Monoclinic Pt2PSb2Cl from first principles

This crystal was built from Pd2PSb2Br (P21; itself made from PdSbSe by substitution) by replacing Br by Cl, then replacing Pd by Pt.

Method
VASP relaxed the cell in r2SCAN, with PBE PAW potentials (P, Cl, Sb, Pt), a 450 eV cutoff, Gaussian smearing of 0.1 eV. A copy was also relaxed with PBEsol (VASP) and the machine-learned potential PET-OMat-S.

Computing times, on virtual CPUs of a shared Intel Xeon server
Method | k-points | One run
r2SCAN (VASP) | 6×6×6 | not given
r2SCAN (GPAW) | 6×6×6 | 13 min on 8 CPUs
PBEsol (VASP) | 6×6×6 | not given
MS2 (GPAW) | 6×6×6 | 14 min on 8 CPUs
HSE06 (VASP) | 3×3×3 | not given
PET-OMat-S | n/a | under 1 s on 1 CPU
One run is the wall time to compute the 12-atom cell from scratch, at fixed geometry with those k-points, plus any analysis of its bands, orbitals and charges, which differs between methods.

The formation energy's elemental references include orthorhombic P.

Structure
Monoclinic, P21 (No. 4), with a = 6.332 Å, b = 6.200 Å, c = 6.418 Å, β = 98.1°
P 2a (0.136, 0.641, 0.613)
Cl 2a (0.392, 0.343, 0.082)
Pt 2a (0.768, 0.243, 0.009), 2a (0.219, 0.278, 0.511)
Sb 2a (0.092, 0.110, 0.849), 2a (0.637, 0.383, 0.600)

Stability
At 0 K, PET-OMat-S finds it unstable against strain.

Properties
Property | Method and value
Formation energy (eV/atom) | r2SCAN gives −0.442, PBEsol gives −0.413, PET-OMat-S gives −0.408
Volume per atom (Å³) | r2SCAN gives 20.79, PBEsol gives 20.13, PET-OMat-S gives 21.24

It has no band gap in r2SCAN.